Relaxed structures: InGaSSe

Biaxial strain was applied to a sheet of InGaSSe in its plane. Positive strain is tensile. Only the atoms relaxed in the strained cells.

A sheet of InGaSSe, relaxed in r2SCAN (VASP):
4
Lattice="5.5689 -0.0663 0 -1.274 3.6119 0 0 0 15.9922" pbc="T T F"
S 2.719 0.959 6.436
In 3.19 3.156 7.615
Ga 1.286 0.454 8.23
Se 1.394 2.522 9.571

A sheet of InGaSSe, relaxed in PBEsol (GPAW):
4
Lattice="5.5395 -0.0614 0 -1.2644 3.5847 0 0 0 15.9922" pbc="T T F"
S 2.711 0.956 6.419
In 3.165 3.132 7.62
Ga 1.269 0.447 8.228
Se 1.405 2.511 9.584

A sheet of InGaSSe, -0.75% biaxial strain in its plane, relaxed in r2SCAN (VASP):
4
Lattice="5.5274 -0.0658 0 -1.2645 3.585 0 0 0 15.9922" pbc="T T F"
S 2.685 0.947 6.421
In 3.167 3.133 7.603
Ga 1.279 0.451 8.24
Se 1.394 2.507 9.587

A sheet of InGaSSe, -0.75% biaxial strain in its plane, relaxed in PBEsol (GPAW):
4
Lattice="5.4981 -0.0609 0 -1.255 3.5578 0 0 0 15.9922" pbc="T T F"
S 2.678 0.945 6.404
In 3.141 3.108 7.61
Ga 1.261 0.445 8.237
Se 1.406 2.496 9.6

A sheet of InGaSSe, +0.75% biaxial strain in its plane, relaxed in r2SCAN (VASP):
4
Lattice="5.6109 -0.0668 0 -1.2836 3.6391 0 0 0 15.9922" pbc="T T F"
S 2.752 0.971 6.45
In 3.214 3.18 7.624
Ga 1.294 0.456 8.221
Se 1.394 2.538 9.556

A sheet of InGaSSe, +0.75% biaxial strain in its plane, relaxed in PBEsol (GPAW):
4
Lattice="5.5812 -0.0618 0 -1.2739 3.6116 0 0 0 15.9922" pbc="T T F"
S 2.745 0.968 6.434
In 3.189 3.155 7.629
Ga 1.276 0.45 8.219
Se 1.405 2.526 9.569

A sheet of InGaSSe, +1.5% biaxial strain in its plane, relaxed in r2SCAN (VASP):
4
Lattice="5.6527 -0.0673 0 -1.2932 3.6662 0 0 0 15.9922" pbc="T T F"
S 2.785 0.982 6.465
In 3.237 3.203 7.632
Ga 1.302 0.459 8.213
Se 1.395 2.553 9.541

A sheet of InGaSSe, +1.5% biaxial strain in its plane, relaxed in PBEsol (GPAW):
4
Lattice="5.6228 -0.0622 0 -1.2834 3.6385 0 0 0 15.9922" pbc="T T F"
S 2.778 0.98 6.449
In 3.213 3.179 7.638
Ga 1.284 0.453 8.211
Se 1.405 2.541 9.553
